Relaxed structures: Au5Cd8

In Au5Cd8, one Au atom in 10 (13-fold site) was replaced by Zn, Ga or Ag. All runs used one cell of 26 atoms, in which the atoms and the lattice relaxed.

Au5Cd8 (I-43m), relaxed in r2SCAN:
{"group": "I-43m", "cell": {"a": 10.004}, "sites": [["Au", "8c", 0.1757, 0.1757, 0.1757], ["Au", "12e", 0, 0, 0.3591], ["Cd", "8c", 0.1083, 0.1083, 0.8917], ["Cd", "24g", 0.0368, 0.3126, 0.6874]]}

Zn substituting for Au (13-fold site) in Au5Cd8 (I-43m), 1 in 10, relaxed in r2SCAN:
{"group": "Fmm2", "cell": {"a": 14.113, "b": 14.219, "c": 9.953}, "sites": [["Au", "4a", 0, 0, 0.6178], ["Au", "8c", 0, 0.178, 0.8225], ["Au", "8d", 0.1595, 0, 0.186], ["Au", "16e", 0.1854, 0.1737, 0.0023], ["Cd", "8c", 0, 0.1179, 0.1123], ["Cd", "8c", 0, 0.1868, 0.5308], ["Cd", "8d", 0.1029, 0, 0.8978], ["Cd", "8d", 0.1915, 0, 0.4623], ["Cd", "16e", 0.1464, 0.1819, 0.3111], ["Cd", "16e", 0.1713, 0.1273, 0.6879], ["Zn", "4a", 0, 0, 0.3539]]}

Zn substituting for Au (13-fold site) in Au5Cd8 (I-43m), 1 in 10, relaxed in PBE:
{"group": "Fmm2", "cell": {"a": 14.296, "b": 14.369, "c": 10.075}, "sites": [["Au", "4a", 0, 0, 0.6192], ["Au", "8c", 0, 0.1779, 0.8223], ["Au", "8d", 0.1592, 0, 0.1854], ["Au", "16e", 0.1849, 0.1743, 0.0033], ["Cd", "8c", 0, 0.1185, 0.113], ["Cd", "8c", 0, 0.1863, 0.5297], ["Cd", "8d", 0.1029, 0, 0.8982], ["Cd", "8d", 0.1919, 0, 0.4612], ["Cd", "16e", 0.1469, 0.182, 0.3111], ["Cd", "16e", 0.1711, 0.1273, 0.6872], ["Zn", "4a", 0, 0, 0.3548]]}

Ga substituting for Au (13-fold site) in Au5Cd8 (I-43m), 1 in 10, relaxed in r2SCAN:
{"group": "Fmm2", "cell": {"a": 14.151, "b": 14.39, "c": 9.927}, "sites": [["Au", "4a", 0, 0, 0.3659], ["Au", "8c", 0, 0.1466, 0.8097], ["Au", "8d", 0.1873, 0, 0.1917], ["Au", "16e", 0.1728, 0.186, 0.9904], ["Cd", "8c", 0, 0.0976, 0.095], ["Cd", "8c", 0, 0.204, 0.5432], ["Cd", "8d", 0.1309, 0, 0.8875], ["Cd", "8d", 0.1789, 0, 0.4846], ["Cd", "16e", 0.1209, 0.1682, 0.3136], ["Cd", "16e", 0.1855, 0.1556, 0.6895], ["Ga", "4a", 0, 0, 0.6367]]}

Ga substituting for Au (13-fold site) in Au5Cd8 (I-43m), 1 in 10, relaxed in PBE:
{"group": "Fmm2", "cell": {"a": 14.258, "b": 14.577, "c": 10.07}, "sites": [["Au", "4a", 0, 0, 0.3648], ["Au", "8c", 0, 0.1502, 0.8127], ["Au", "8d", 0.186, 0, 0.191], ["Au", "16e", 0.1747, 0.1839, 0.9883], ["Cd", "8c", 0, 0.0979, 0.0962], ["Cd", "8c", 0, 0.204, 0.5446], ["Cd", "8d", 0.1289, 0, 0.8848], ["Cd", "8d", 0.18, 0, 0.4843], ["Cd", "16e", 0.1226, 0.1678, 0.3164], ["Cd", "16e", 0.1847, 0.1554, 0.6881], ["Ga", "4a", 0, 0, 0.6367]]}

Ag substituting for Au (13-fold site) in Au5Cd8 (I-43m), 1 in 10, relaxed in r2SCAN:
{"group": "Fmm2", "cell": {"a": 14.144, "b": 14.155, "c": 10.011}, "sites": [["Ag", "4a", 0, 0, 0.3575], ["Au", "4a", 0, 0, 0.6388], ["Au", "8c", 0, 0.1767, 0.8244], ["Au", "8d", 0.1714, 0, 0.1782], ["Au", "16e", 0.1814, 0.1779, 0.9995], ["Cd", "8c", 0, 0.1107, 0.1085], ["Cd", "8c", 0, 0.1865, 0.5358], ["Cd", "8d", 0.1067, 0, 0.8936], ["Cd", "8d", 0.1886, 0, 0.4631], ["Cd", "16e", 0.14, 0.1763, 0.3125], ["Cd", "16e", 0.1738, 0.1349, 0.6871]]}

Ag substituting for Au (13-fold site) in Au5Cd8 (I-43m), 1 in 10, relaxed in PBE:
{"group": "Fmm2", "cell": {"a": 14.31, "b": 14.313, "c": 10.131}, "sites": [["Ag", "4a", 0, 0, 0.3574], ["Au", "4a", 0, 0, 0.639], ["Au", "8c", 0, 0.1756, 0.8247], ["Au", "8d", 0.172, 0, 0.1778], ["Au", "16e", 0.1808, 0.1785, 0.9993], ["Cd", "8c", 0, 0.1101, 0.1078], ["Cd", "8c", 0, 0.1867, 0.5363], ["Cd", "8d", 0.1078, 0, 0.8922], ["Cd", "8d", 0.188, 0, 0.4641], ["Cd", "16e", 0.1389, 0.1755, 0.313], ["Cd", "16e", 0.1745, 0.1366, 0.6871]]}
